Monoclinic WVSiGe3 from first principles

WVSiGe3 was modelled from WMoSiGe3 (Cm; itself made from MoGe2 by substitution) by replacing Mo by V.

How was it computed?
The geometry is from r2SCAN (our DFT code, 500 eV cutoff) under symmetry constraints. Values from PBEsol (our DFT code) follow a separate relaxation.

Computing times, on virtual CPUs of a shared Intel Xeon server
Method | k-points | One run
r2SCAN (our DFT code) | 12×12×6 | 2 min on 2 CPUs
PBEsol (our DFT code) | 12×12×6 | 3.6 min on 1 CPU
LAK (VASP) | 12×12×6 | not given
HISS+SOC (our DFT code) | 10×10×5 | 8.8 min on 16 CPUs
HSE06 (our DFT code) | 10×10×5 | 2.2 min on 6 CPUs
One run is the wall time to compute the 6-atom cell from scratch, at fixed geometry with those k-points, plus any analysis of its bands, orbitals and charges, which differs between methods.

The plasma energy is the unscreened one, from the bands' slopes on the Fermi surface, which was sampled on a fine grid of its own, and not on the k-mesh. It is not the plasmon's energy, which is shifted by transitions between bands. Among metals that have been measured, Drude fits to optical data mostly come within 10% of such values for simple and noble metals. They are up to about 40% lower for transition metals and their compounds, and lower still for strongly correlated ones. The mean over directions is a root mean square. Spin-orbit coupling can matter with W: in tests on metals with 5d elements, it lowered the plasma energy by 5% typically and 17% at most. The resistivity is only the part that phonons cause in a perfect, ordered crystal, by the Boltzmann equation with harmonic phonons and no thermal expansion. In tests, half of 74 compounds measured 1.1 to 2 times r2SCAN's value, or 1.2 to 2.1 times PBEsol's, in part from their defects. A quarter measured more, carbides often several times as much, and a few about a third less than was computed. Spin-orbit coupling is left out, and can matter with W: in tests with Ta, W, Re, Ir and Pt, leaving it out put the resistivity 4 to 36% low. The mean over directions is the inverse of the mean conductivity, and is near a polycrystal's value.

Where are the atoms?
Monoclinic, Cm (No. 8), with a = 8.717 Å, b = 3.261 Å, c = 6.513 Å, β = 112.0°
Si 2a (0.659, 0, 0.333)
Ge 2a (0.336, 0, 0.656), 2a (0.663, 0, 0.827), 2a (0.338, 0, 0.180)
V 2a (0.002, 0, 0.498)
W 2a (0.003, 0, 0.006)

What does the calculation predict?
Property | r2SCAN | PBEsol
Formation energy (eV/atom) | −0.063 | −0.214
Volume per atom (Å³) | 14.30 | 14.16
Resistivity from phonons at 300 K (mean over directions), in μΩ cm | 19.3 | 17.5
Drude plasma energy (mean over directions), in eV | 3.73 | 3.67

It has no band gap in r2SCAN, and the states at the Fermi level are mainly V d and W d. It has none in HISS+SOC or HSE06 either.

What is known of its stability?
At 0 K, r2SCAN finds no imaginary vibration in a supercell of 192 atoms.